Relaxed structures: As3N5

Biaxial strain was applied to As3N5 in the (100) plane. Positive strain is tensile. The atoms and the rest of the lattice relaxed, so that the only stress is the imposed one.

As3N5 (Imm2), relaxed in r2SCAN+rVV10 (VASP):
{"group": "Imm2", "cell": {"a": 2.839, "b": 13.616, "c": 4.621}, "sites": [["As", "2b", 0, 0.5, 0.6694], ["As", "4d", 0, 0.18, 0.5596], ["N", "2a", 0, 0, 0.9482], ["N", "4d", 0, 0.2845, 0.3059], ["N", "4d", 0, 0.3946, 0.908]]}

As3N5 (Imm2), -2.4% biaxial strain in the (100) plane, relaxed in r2SCAN (VASP):
{"group": "Imm2", "cell": {"a": 2.847, "b": 13.394, "c": 4.553}, "sites": [["As", "2a", 0, 0, 0.6607], ["As", "4d", 0, 0.3211, 0.565], ["N", "2b", 0, 0.5, 0.9368], ["N", "4d", 0, 0.1056, 0.9043], ["N", "4d", 0, 0.2138, 0.3143]]}

As3N5 (Imm2), -2.4% biaxial strain in the (100) plane, relaxed in PBEsol (VASP):
{"group": "Imm2", "cell": {"a": 2.862, "b": 13.372, "c": 4.538}, "sites": [["As", "2a", 0, 0, 0.3457], ["As", "4d", 0, 0.3219, 0.4304], ["N", "2b", 0, 0.5, 0.075], ["N", "4d", 0, 0.1061, 0.0992], ["N", "4d", 0, 0.2119, 0.6778]]}

As3N5 (Imm2), -2.4% biaxial strain in the (100) plane, relaxed in r2SCAN+rVV10 (VASP):
{"group": "Imm2", "cell": {"a": 2.846, "b": 13.289, "c": 4.51}, "sites": [["As", "2a", 0, 0, 0.3453], ["As", "4d", 0, 0.3219, 0.4312], ["N", "2b", 0, 0.5, 0.0725], ["N", "4d", 0, 0.1057, 0.0981], ["N", "4d", 0, 0.2126, 0.6795]]}

As3N5 (Imm2), -1.2% biaxial strain in the (100) plane, relaxed in r2SCAN (VASP):
{"group": "Imm2", "cell": {"a": 2.843, "b": 13.558, "c": 4.609}, "sites": [["As", "2b", 0, 0.5, 0.3317], ["As", "4d", 0, 0.1799, 0.4397], ["N", "2a", 0, 0, 0.0526], ["N", "4d", 0, 0.2846, 0.6933], ["N", "4d", 0, 0.3946, 0.0925]]}

As3N5 (Imm2), -1.2% biaxial strain in the (100) plane, relaxed in PBEsol (VASP):
{"group": "Imm2", "cell": {"a": 2.857, "b": 13.536, "c": 4.594}, "sites": [["As", "2b", 0, 0.5, 0.6618], ["As", "4d", 0, 0.1791, 0.5647], ["N", "2a", 0, 0, 0.9358], ["N", "4d", 0, 0.2867, 0.315], ["N", "4d", 0, 0.3941, 0.9038]]}

As3N5 (Imm2), -1.2% biaxial strain in the (100) plane, relaxed in r2SCAN+rVV10 (VASP):
{"group": "Imm2", "cell": {"a": 2.842, "b": 13.452, "c": 4.565}, "sites": [["As", "2b", 0, 0.5, 0.3381], ["As", "4d", 0, 0.1791, 0.4358], ["N", "2a", 0, 0, 0.0623], ["N", "4d", 0, 0.2861, 0.6865], ["N", "4d", 0, 0.3945, 0.0952]]}

As3N5 (Imm2), +1.2% biaxial strain in the (100) plane, relaxed in r2SCAN (VASP):
{"group": "Imm2", "cell": {"a": 2.838, "b": 13.888, "c": 4.721}, "sites": [["As", "2b", 0, 0.5, 0.6847], ["As", "4d", 0, 0.1816, 0.5508], ["N", "2a", 0, 0, 0.9695], ["N", "4d", 0, 0.2806, 0.2894], ["N", "4d", 0, 0.3949, 0.915]]}

As3N5 (Imm2), +1.2% biaxial strain in the (100) plane, relaxed in PBEsol (VASP):
{"group": "Imm2", "cell": {"a": 2.851, "b": 13.865, "c": 4.705}, "sites": [["As", "2a", 0, 0, 0.3221], ["As", "4d", 0, 0.319, 0.4452], ["N", "2b", 0, 0.5, 0.0418], ["N", "4d", 0, 0.1055, 0.0892], ["N", "4d", 0, 0.2168, 0.7013]]}

As3N5 (Imm2), +1.2% biaxial strain in the (100) plane, relaxed in r2SCAN+rVV10 (VASP):
{"group": "Imm2", "cell": {"a": 2.836, "b": 13.779, "c": 4.676}, "sites": [["As", "2b", 0, 0.5, 0.3226], ["As", "4d", 0, 0.1809, 0.4451], ["N", "2a", 0, 0, 0.0411], ["N", "4d", 0, 0.2826, 0.7023], ["N", "4d", 0, 0.3948, 0.0884]]}

As3N5 (Imm2), +2.4% biaxial strain in the (100) plane, relaxed in r2SCAN (VASP):
{"group": "Imm2", "cell": {"a": 2.836, "b": 14.052, "c": 4.776}, "sites": [["As", "2a", 0, 0, 0.3065], ["As", "4d", 0, 0.3175, 0.4541], ["N", "2b", 0, 0.5, 0.019], ["N", "4d", 0, 0.1049, 0.0806], ["N", "4d", 0, 0.2218, 0.7202]]}

As3N5 (Imm2), +2.4% biaxial strain in the (100) plane, relaxed in PBEsol (VASP):
{"group": "Imm2", "cell": {"a": 2.849, "b": 14.03, "c": 4.761}, "sites": [["As", "2b", 0, 0.5, 0.3135], ["As", "4d", 0, 0.1819, 0.4502], ["N", "2a", 0, 0, 0.0303], ["N", "4d", 0, 0.281, 0.7106], ["N", "4d", 0, 0.3947, 0.085]]}

As3N5 (Imm2), +2.4% biaxial strain in the (100) plane, relaxed in r2SCAN+rVV10 (VASP):
{"group": "Imm2", "cell": {"a": 2.834, "b": 13.943, "c": 4.732}, "sites": [["As", "2b", 0, 0.5, 0.3143], ["As", "4d", 0, 0.1817, 0.4499], ["N", "2a", 0, 0, 0.0299], ["N", "4d", 0, 0.2805, 0.7112], ["N", "4d", 0, 0.395, 0.0845]]}

As3N5 (Imm2), +2.4% biaxial strain in the (100) plane, other dimensions held, relaxed in r2SCAN (VASP):
{"group": "Imm2", "cell": {"a": 2.84, "b": 14.052, "c": 4.776}, "sites": [["As", "2a", 0, 0, 0.3064], ["As", "4d", 0, 0.3175, 0.4541], ["N", "2b", 0, 0.5, 0.0186], ["N", "4d", 0, 0.1049, 0.0806], ["N", "4d", 0, 0.2218, 0.7204]]}

As3N5 (Imm2), +2.4% biaxial strain in the (100) plane, other dimensions held, relaxed in PBEsol (VASP):
{"group": "Imm2", "cell": {"a": 2.854, "b": 14.03, "c": 4.761}, "sites": [["As", "2a", 0, 0, 0.3133], ["As", "4d", 0, 0.3181, 0.4502], ["N", "2b", 0, 0.5, 0.0297], ["N", "4d", 0, 0.1054, 0.0851], ["N", "4d", 0, 0.219, 0.7108]]}

As3N5 (Imm2), +2.4% biaxial strain in the (100) plane, other dimensions held, relaxed in r2SCAN+rVV10 (VASP):
{"group": "Imm2", "cell": {"a": 2.839, "b": 13.943, "c": 4.732}, "sites": [["As", "2a", 0, 0, 0.3142], ["As", "4d", 0, 0.3183, 0.4499], ["N", "2b", 0, 0.5, 0.0295], ["N", "4d", 0, 0.1051, 0.0845], ["N", "4d", 0, 0.2195, 0.7114]]}
